Relaxed structures: CaAl2Ge2

Films of CaAl2Ge2 with (10-11) faces were cut to different thicknesses. Each has the bulk's composition, and bare surfaces. The in-plane lattice was held at the bulk's, and all atoms relaxed.

The (10-11) surface of CaAl2Ge2 (P-3m1), 6.5 Å film, relaxed in PBE (Quantum ESPRESSO):
10
Lattice="4.2069 0 0 -2.1035 8.0268 0 0 0 18.8915" pbc="T T F"
Ge 0 7.116 6.31
Al 0 5.117 7.731
Al 2.103 6.988 7.859
Ca 2.103 1.486 8.083
Ge 2.103 4.383 8.934
Ge 0 0.572 9.957
Ca 0 3.469 10.808
Al 2.103 5.994 11.033
Al 0 7.865 11.161
Ge 0 5.865 12.582

The (10-11) surface of CaAl2Ge2 (P-3m1), 9.7 Å film, relaxed in PBE (Quantum ESPRESSO):
15
Lattice="4.2069 0 0 -2.1035 8.0268 0 0 0 22.1367" pbc="T T F"
Ge 0 7.029 6.342
Al 0 5.052 7.81
Al 2.103 6.902 7.848
Ca 2.103 1.473 8.014
Ge 2.103 4.291 9.007
Ge 0 0.535 9.866
Al 2.103 6.148 10.802
Ca 0 3.303 11.068
Al 2.103 0.459 11.335
Ge 0 6.072 12.271
Ge 2.103 2.316 13.129
Ca 2.103 5.133 14.122
Al 0 1.554 14.327
Al 0 7.731 14.289
Ge 2.103 7.605 15.794

The (10-11) surface of CaAl2Ge2 (P-3m1), 13.0 Å film, relaxed in PBE (Quantum ESPRESSO):
20
Lattice="4.2069 0 0 -2.1035 8.0268 0 0 0 25.3818" pbc="T T F"
Ge 0 6.987 6.35
Al 0 5.014 7.827
Al 2.103 6.871 7.851
Ca 2.103 1.479 7.978
Ge 2.103 4.29 9.053
Ge 0 0.535 9.817
Al 2.103 6.165 10.853
Ca 0 3.29 11.075
Al 2.103 0.399 11.258
Ge 0 6.037 12.318
Ge 2.103 2.221 13.064
Al 0 7.86 14.124
Ca 2.103 4.968 14.307
Al 0 2.094 14.528
Ge 2.103 7.723 15.565
Ge 0 3.969 16.329
Ca 0 6.78 17.404
Al 0 1.387 17.531
Al 2.103 3.244 17.555
Ge 2.103 1.272 19.032
